Mg6AgGa2 (P-62m)

Mg6AgGa2 was built from Mg6PtGa2 (P-62m) by replacing Pt by Ag.

Our DFT code relaxed the cell in r2SCAN, with our DFT code's soft PAW datasets, plane waves to 500 eV, Gaussian smearing of 0.1 eV. A copy was also relaxed with PBEsol (our DFT code), the machine-learned potential PET-OMat-S and MS-B86bl (VASP).

Computing times, on virtual CPUs of a shared AMD EPYC server
Method | k-points | One run
r2SCAN (our DFT code) | 5×5×9 | 50 s on 1 CPU
r2SCAN (VASP) | 5×5×9 | not given
PBEsol (our DFT code) | 5×5×9 | 31 s on 1 CPU
TPSS (VASP) | 5×5×9 | not given
MS-B86bl (VASP) | 5×5×9 | not given
HSE06 (our DFT code) | 5×5×9 | 2.7 min on 6 CPUs
PET-OMat-S | n/a | under 1 s on 1 CPU
One run is the wall time to compute the 9-atom cell from scratch, at fixed geometry with those k-points, plus any analysis of its bands, orbitals and charges, which differs between methods.

MS-B86bl is a meta-GGA “made simple”, meant for molecules on metals. The density of states is a broadened average over interpolated bands, and can be 20% or more from the value at the Fermi level itself.

Formation energy (eV/atom): r2SCAN gives −0.148, PBEsol gives −0.158, PET-OMat-S gives −0.154, MS-B86bl gives −0.170
Volume per atom (Å³): r2SCAN gives 19.57, PBEsol gives 19.46, PET-OMat-S gives 20.16, MS-B86bl gives 20.14
Bulk modulus (GPa): PBEsol gives 51, PET-OMat-S gives 47
Density of states at E_F (states/eV per atom): r2SCAN gives 0.33, PBEsol gives 0.36, MS-B86bl gives 0.37
Highest phonon at Γ (cm⁻¹): PBEsol gives 263, PET-OMat-S gives 255

It has no band gap in r2SCAN. It has none in HSE06 either. Local-orbital PBEsol in the program CP2K has no result, as its relaxation didn't settle in 14 steps.

At 0 K, PBEsol finds an imaginary vibration in a supercell of 144 atoms, which may only come from too few k-points.

The crystal is hexagonal (P-62m). Its primitive cell in extended XYZ format, in Å:
9
Lattice="7.9248 0 0 -3.9624 6.8631 0 0 0 3.239" pbc="T T T"
Mg 2.987 0 0
Mg 2.469 4.276 0
Mg -1.494 2.587 0
Mg 5.671 0 1.62
Mg 1.127 1.952 1.62
Mg -2.835 4.911 1.62
Ga 0 4.575 1.62
Ga 3.962 2.288 1.62
Ag 0 0 0